Relaxed structures: PtNiGeSi

Biaxial strain was applied to PtNiGeSi in the (001) plane. Positive strain is tensile. Indices refer to the conventional cell of the ordered crystal (Pmn21). The atoms and the rest of the lattice relaxed, so that the only stress is the imposed one.

PtNiGeSi (Pmn21), -1.2% biaxial strain in the (001) plane, relaxed in PBEsol (VASP):
{"group": "Pmn2_1", "cell": {"a": 3.452, "b": 5.448, "c": 5.927}, "sites": [["Ge", "2a", 0, 0.4364, 0.0777], ["Ni", "2a", 0, 0.2469, 0.6919], ["Pt", "2a", 0, 0.7749, 0.8141], ["Si", "2a", 0, 0.9241, 0.4162]]}

PtNiGeSi (Pmn21), +1.2% biaxial strain in the (001) plane, relaxed in PBEsol (VASP):
{"group": "Pmn2_1", "cell": {"a": 3.536, "b": 5.581, "c": 5.776}, "sites": [["Ge", "2a", 0, 0.4359, 0.0813], ["Ni", "2a", 0, 0.2429, 0.6919], ["Pt", "2a", 0, 0.7755, 0.8157], ["Si", "2a", 0, 0.9263, 0.4111]]}

PtNiGeSi (Pmn21), +2.4% biaxial strain in the (001) plane, relaxed in PBEsol (VASP):
{"group": "Pmn2_1", "cell": {"a": 3.578, "b": 5.647, "c": 5.701}, "sites": [["Ge", "2a", 0, 0.4352, 0.0829], ["Ni", "2a", 0, 0.2403, 0.692], ["Pt", "2a", 0, 0.7756, 0.8168], ["Si", "2a", 0, 0.9273, 0.4084]]}

PtNiGeSi (Pmn21), +2.4% biaxial strain in the (001) plane, other dimensions held, relaxed in PBEsol (VASP):
{"group": "Pmn2_1", "cell": {"a": 3.578, "b": 5.647, "c": 5.849}, "sites": [["Ge", "2a", 0, 0.4368, 0.0807], ["Ni", "2a", 0, 0.2395, 0.6934], ["Pt", "2a", 0, 0.7738, 0.8139], ["Si", "2a", 0, 0.9301, 0.4119]]}
